Relaxed structures: FeCo6Ge

In FeCo6Ge, one Co atom in 18 (site 1 of 2) was replaced by Ni or Ga. All runs used one cell of 24 atoms, in which the atoms and the lattice relaxed.

Ni substituting for Co (site 1 of 2) in FeCo6Ge (P-6m2), 1 in 18, spin-polarized, relaxed in PBEsol:
24
Lattice="4.9661 -0.0013 4.0133 -2.4842 4.3002 4.0133 -2.482 -4.2989 4.0134" pbc="T T T"
Fe 0 -0.002 0.007
Co 1.244 0.711 2.017
Ni -1.215 -2.164 4.013
Co 1.235 -2.148 4.017
Fe 0.002 0.001 4.006
Co 2.484 0.007 4.015
Co -1.248 2.145 4.011
Co 1.245 -3.583 6.027
Ge -2.474 -1.44 6.001
Co 0.007 -1.428 6.026
Ge 2.495 -1.438 6.039
Co -1.241 0.715 6.013
Co 1.237 0.718 6.015
Co 3.722 0.717 6.02
Co -2.478 2.867 6.01
Ge 0 2.866 6.02
Co 2.478 2.868 6.025
Co -1.235 -2.144 8.026
Co 1.225 -2.14 8.025
Co -2.488 0.006 8.023
Fe -0.007 0.004 8.027
Co 2.466 0.009 8.028
Co 1.24 2.141 8.027
Co 1.24 0.708 10.028

Ni substituting for Co (site 1 of 2) in FeCo6Ge (P-6m2), 1 in 18, spin-polarized, relaxed in r2SCAN (doubtful):
24
Lattice="5.0436 -0.0617 4.1169 -2.5752 4.337 4.1169 -2.4744 -4.2858 4.1243" pbc="T T T"
Fe -0.027 0.024 0.121
Fe -0.036 0.007 3.999
Co 1.246 -2.168 4.141
Ni -1.253 -2.136 4.122
Co 2.491 -0.043 4.137
Co 1.24 2.145 4.137
Co -1.295 2.198 4.099
Co -1.229 0.734 6.127
Co 1.26 0.699 6.148
Co -1.18 -3.553 6.194
Ge 2.611 -1.546 6.206
Ge -2.407 -1.44 6.155
Co 0.117 -1.418 6.157
Co -3.765 0.656 6.203
Co 3.751 0.682 6.177
Co -2.564 2.846 6.166
Co 2.491 2.831 6.205
Ge -0.086 2.897 6.177
Co 1.221 -2.157 8.233
Fe -0.071 0.032 8.239
Co 2.471 0.007 8.245
Co -2.551 0.053 8.22
Co 1.229 2.125 8.217
Co -1.259 0.683 10.351

Ga substituting for Co (site 1 of 2) in FeCo6Ge (P-6m2), 1 in 18, spin-polarized, relaxed in PBEsol:
24
Lattice="4.9511 0.0434 4.0447 -2.4379 4.3095 4.0447 -2.5121 -4.351 4.0433" pbc="T T T"
Co -0.049 -1.426 1.984
Co 1.211 0.757 2.06
Ga -1.12 -2.254 4.044
Co -2.451 -0.058 4.047
Fe 0.046 0.018 4.05
Co 2.508 0.048 4.023
Fe -2.43 4.262 4.039
Co -1.225 2.114 4.066
Ge 2.391 -1.367 6.002
Co 1.193 -3.577 6.059
Ge -2.571 -1.428 6.131
Co -0.053 -1.425 6.105
Co -1.255 0.714 6.073
Co 1.221 0.764 6.069
Co 3.701 0.766 6.067
Ge -0.015 2.911 6.067
Co 2.462 2.914 6.064
Co -1.219 -2.173 8.107
Co 1.264 -2.155 8.085
Co -2.431 -0.06 8.111
Fe 0.028 -0.014 8.088
Co -1.162 2.138 8.066
Co 1.274 2.145 8.07
Co 1.209 0.761 10.071
